Relaxed structures: AuAg2

In AuAg2, every Ag atom was replaced by Cu or Pd. Each began in the structure of AuAg2, and the atoms and the lattice relaxed within its symmetry.

AuAg2 (Immm), relaxed in PBEsol (VASP):
{"group": "Immm", "cell": {"a": 2.846, "b": 4.09, "c": 8.612}, "sites": [["Ag", "4i", 0, 0, 0.3333], ["Au", "2a", 0, 0, 0]]}

AuAg2 (Immm), relaxed in LDA (GPAW):
{"group": "Immm", "cell": {"a": 2.826, "b": 4.046, "c": 8.539}, "sites": [["Ag", "4i", 0, 0, 0.3328], ["Au", "2a", 0, 0, 0]]}

AuAg2 (Immm), relaxed in TM (VASP):
{"group": "Immm", "cell": {"a": 2.856, "b": 4.097, "c": 8.639}, "sites": [["Ag", "4i", 0, 0, 0.3333], ["Au", "2a", 0, 0, 0]]}

AuCu2 (Immm), relaxed in r2SCAN (VASP) (doubtful: two programs disagree under PBEsol):
{"group": "Immm", "cell": {"a": 2.746, "b": 3.564, "c": 8.325}, "sites": [["Au", "2a", 0, 0, 0], ["Cu", "4i", 0, 0, 0.3234]]}

AuCu2 (Immm), relaxed in LDA (GPAW):
{"group": "Immm", "cell": {"a": 2.721, "b": 3.483, "c": 8.258}, "sites": [["Au", "2a", 0, 0, 0], ["Cu", "4i", 0, 0, 0.3226]]}

AuPd2 (Immm), relaxed in r2SCAN (VASP):
{"group": "Immm", "cell": {"a": 2.817, "b": 3.982, "c": 8.462}, "sites": [["Au", "2a", 0, 0, 0], ["Pd", "4i", 0, 0, 0.3321]]}

AuPd2 (Immm), relaxed in LDA (GPAW):
{"group": "Immm", "cell": {"a": 2.783, "b": 3.888, "c": 8.351}, "sites": [["Au", "2a", 0, 0, 0], ["Pd", "4i", 0, 0, 0.3314]]}

AuPd2 (Immm), relaxed in TM (VASP):
{"group": "Immm", "cell": {"a": 2.797, "b": 3.952, "c": 8.402}, "sites": [["Au", "2a", 0, 0, 0], ["Pd", "4i", 0, 0, 0.3322]]}

AuPd2 (Immm), held on the lattice of AuAg2, relaxed in r2SCAN (VASP):
{"group": "Immm", "cell": {"a": 2.88, "b": 4.145, "c": 8.727}, "sites": [["Au", "2a", 0, 0, 0], ["Pd", "4i", 0, 0, 0.3323]]}

AuPd2 (Immm), held on the lattice of AuAg2, relaxed in PBEsol (VASP):
{"group": "Immm", "cell": {"a": 2.846, "b": 4.09, "c": 8.611}, "sites": [["Au", "2a", 0, 0, 0], ["Pd", "4i", 0, 0, 0.3322]]}

AuPd2 (Immm), held on the lattice of AuAg2, relaxed in LDA (GPAW):
{"group": "Immm", "cell": {"a": 2.826, "b": 4.046, "c": 8.538}, "sites": [["Au", "2a", 0, 0, 0], ["Pd", "4i", 0, 0, 0.3316]]}
